Relaxed structures: GeSi3

In GeSi3, one Ge atom in 9 (next to 1 Ge and 3 Si) was replaced by Ga or As. All runs used one cell of 36 atoms, in which the atoms and the lattice relaxed.

GeSi3 (P3m1), relaxed in PBE (GPAW):
{"group": "P3m1", "cell": {"a": 3.901, "c": 19.36}, "sites": [["Ge", "1b", "1/3", "2/3", 0.8588], ["Ge", "1c", "2/3", "1/3", 0.6834], ["Ge", "1c", "2/3", "1/3", 0.812], ["Si", "1b", "1/3", "2/3", 0.1891], ["Si", "1b", "1/3", "2/3", 0.3123], ["Si", "1b", "1/3", "2/3", 0.5169], ["Si", "1b", "1/3", "2/3", 0.64], ["Si", "1b", "1/3", "2/3", 0.9847], ["Si", "1c", "2/3", "1/3", 0.025], ["Si", "1c", "2/3", "1/3", 0.1484], ["Si", "1c", "2/3", "1/3", 0.353], ["Si", "1c", "2/3", "1/3", 0.4763]]}

Ga substituting for Ge (next to 1 Ge and 3 Si) in GeSi3 (P3m1), 1 in 9, relaxed in PBE (GPAW):
{"group": "P31m", "cell": {"a": 6.748, "c": 19.43}, "sites": [["Ga", "1a", 0, 0, 0.6835], ["Ge", "1a", 0, 0, 0.8097], ["Ge", "2b", "1/3", "2/3", 0.683], ["Ge", "2b", "1/3", "2/3", 0.811], ["Ge", "3c", 0, 0.3313, 0.8601], ["Si", "1a", 0, 0, 0.0254], ["Si", "1a", 0, 0, 0.1483], ["Si", "1a", 0, 0, 0.3537], ["Si", "1a", 0, 0, 0.4767], ["Si", "2b", "1/3", "2/3", 0.0261], ["Si", "2b", "1/3", "2/3", 0.1489], ["Si", "2b", "1/3", "2/3", 0.3526], ["Si", "2b", "1/3", "2/3", 0.4752], ["Si", "3c", 0, 0.3327, 0.3122], ["Si", "3c", 0, 0.3329, 0.1895], ["Si", "3c", 0, 0.334, 0.6389], ["Si", "3c", 0, 0.3343, 0.9853], ["Si", "3c", 0, 0.3353, 0.5169]]}

As substituting for Ge (next to 1 Ge and 3 Si) in GeSi3 (P3m1), 1 in 9, spin-polarized, relaxed in PBE (GPAW):
{"group": "P31m", "cell": {"a": 6.755, "c": 19.406}, "sites": [["As", "1a", 0, 0, 0.6827], ["Ge", "1a", 0, 0, 0.8158], ["Ge", "2b", "1/3", "2/3", 0.6839], ["Ge", "2b", "1/3", "2/3", 0.8126], ["Ge", "3c", 0, 0.3361, 0.8603], ["Si", "1a", 0, 0, 0.0254], ["Si", "1a", 0, 0, 0.1487], ["Si", "1a", 0, 0, 0.3523], ["Si", "1a", 0, 0, 0.4754], ["Si", "2b", "1/3", "2/3", 0.0261], ["Si", "2b", "1/3", "2/3", 0.1489], ["Si", "2b", "1/3", "2/3", 0.3526], ["Si", "2b", "1/3", "2/3", 0.4755], ["Si", "3c", 0, 0.3332, 0.5153], ["Si", "3c", 0, 0.3334, 0.3123], ["Si", "3c", 0, 0.3334, 0.1891], ["Si", "3c", 0, 0.3341, 0.986], ["Si", "3c", 0, 0.3364, 0.6373]]}
